Relaxed structures: Sr2ZrNbO6

The crystal structure of Sr2ZrNbO6 was changed from P4/mmm to I4/m or P4mm. The composition was held, and the atoms and the lattice relaxed within each structure's symmetry.

Sr2ZrNbO6 (P4/mmm), started as P4/mmm, unstable to distortion according to a learned potential, relaxed in AM05 (SIESTA):
{"group": "P4/mmm", "cell": {"a": 4.077, "c": 8.167}, "sites": [["Nb", "1b", 0, 0, 0.5], ["O", "2e", 0, 0.5, 0.5], ["O", "2f", 0, 0.5, 0], ["O", "2g", 0, 0, 0.2551], ["Sr", "2h", 0.5, 0.5, 0.2519], ["Zr", "1a", 0, 0, 0]]}

Sr2ZrNbO6 (I4/m), relaxed in AM05 (SIESTA):
{"group": "I4/m", "cell": {"a": 5.709, "c": 8.213}, "sites": [["Nb", "2a", 0, 0, 0], ["O", "4e", 0, 0, 0.2458], ["O", "8h", 0.1995, 0.7088, 0], ["Sr", "4d", 0, 0.5, 0.25], ["Zr", "2b", 0, 0, 0.5]]}
